Relaxed structures: Co2Pt2Ni

Biaxial strain was applied to Co2Pt2Ni in the (001) plane. Positive strain is tensile. Indices refer to the conventional cell of the ordered crystal (Imm2). The atoms and the rest of the lattice relaxed, so that the only stress is the imposed one.

Co2Pt2Ni (Imm2), -0.75% biaxial strain in the (001) plane, spin-polarized, relaxed in PBEsol (VASP):
{"group": "Imm2", "cell": {"a": 2.614, "b": 3.534, "c": 13.418}, "sites": [["Co", "2a", 0, 0, 0.3877], ["Co", "2a", 0, 0, 0.8009], ["Ni", "2a", 0, 0, 0.2114], ["Pt", "2a", 0, 0, 0.6109], ["Pt", "2a", 0, 0, 0.9891]]}

Co2Pt2Ni (Imm2), -1.5% biaxial strain in the (001) plane, spin-polarized, relaxed in PBEsol (VASP):
{"group": "Imm2", "cell": {"a": 2.594, "b": 3.507, "c": 13.537}, "sites": [["Co", "2a", 0, 0, 0.387], ["Co", "2a", 0, 0, 0.801], ["Ni", "2a", 0, 0, 0.2121], ["Pt", "2a", 0, 0, 0.6114], ["Pt", "2a", 0, 0, 0.9886]]}

Co2Pt2Ni (Imm2), -2.25% biaxial strain in the (001) plane, spin-polarized, relaxed in PBEsol (VASP):
{"group": "Imm2", "cell": {"a": 2.574, "b": 3.481, "c": 13.662}, "sites": [["Co", "2a", 0, 0, 0.3863], ["Co", "2a", 0, 0, 0.8011], ["Ni", "2a", 0, 0, 0.2128], ["Pt", "2a", 0, 0, 0.6118], ["Pt", "2a", 0, 0, 0.9881]]}

Co2Pt2Ni (Imm2), -2.25% biaxial strain in the (001) plane, other dimensions held, spin-polarized, relaxed in PBEsol (VASP):
{"group": "Imm2", "cell": {"a": 2.574, "b": 3.481, "c": 13.308}, "sites": [["Co", "2a", 0, 0, 0.3873], ["Co", "2a", 0, 0, 0.8009], ["Ni", "2a", 0, 0, 0.2118], ["Pt", "2a", 0, 0, 0.6111], ["Pt", "2a", 0, 0, 0.9889]]}
